Crystal record: TiMoIr2Co4 (Cmmm)

This crystal was built from TaMoIr2Co4 (Cmmm; itself made from TaCo3 by substitution) by replacing Ta by Ti.

Method
The geometry is from PBEsol (Quantum ESPRESSO, 50 Ry cutoff) under symmetry constraints. Single-point runs followed with r2SCAN (GPAW). Values from the machine-learned potential SevenNet-l3i5 follow a separate relaxation.

Computing times, on virtual CPUs of a shared AMD EPYC server
Method | k-points | One run
PBEsol (Quantum ESPRESSO) | 8×8×11 | 4.9 min on 8 CPUs
r2SCAN (GPAW) | 8×8×11 | not given
SevenNet-l3i5 | n/a | under 1 s on 1 CPU
One run is the wall time to compute the 8-atom cell from scratch, at fixed geometry with those k-points, plus any analysis of its bands, orbitals and charges, which differs between methods.

The properties listed below are for a state with no moment on Co. The density of states is a broadened average over interpolated bands, and can be 20% or more from the value at the Fermi level itself.

Properties
Property | PBEsol | SevenNet-l3i5 | r2SCAN
Formation energy (eV/atom) | −0.304 | −0.256 | n/a
Volume per atom (Å³) | 12.12 | 12.73 | n/a
Bulk modulus (GPa) | n/a | 193 | n/a
Density of states at E_F (states/eV per atom) | 0.73 | n/a | 0.59

It has no band gap in PBEsol, and the states at the Fermi level are mainly Co d.

Stability
At 0 K, SevenNet-l3i5 finds it unstable, with imaginary vibration in a supercell of 64 atoms (down to 28i cm⁻¹).

Structure
The crystal is orthorhombic (Cmmm). Its primitive cell in JSON:
{"lattice_angstrom": [[0.0, -3.6482, -3.6315], [0.0, 3.6482, -3.6315], [3.6589, 0.0, 0.0]], "species": ["Co", "Co", "Co", "Co", "Mo", "Ti", "Ir", "Ir"], "fractional": [[0.0, 0.5, 0.0], [0.2479, 0.2479, 0.5], [0.5, 0.0, 0.0], [0.7521, 0.7521, 0.5], [0.0, 0.0, 0.0], [0.5, 0.5, 0.0], [0.7495, 0.2505, 0.5], [0.2505, 0.7495, 0.5]]}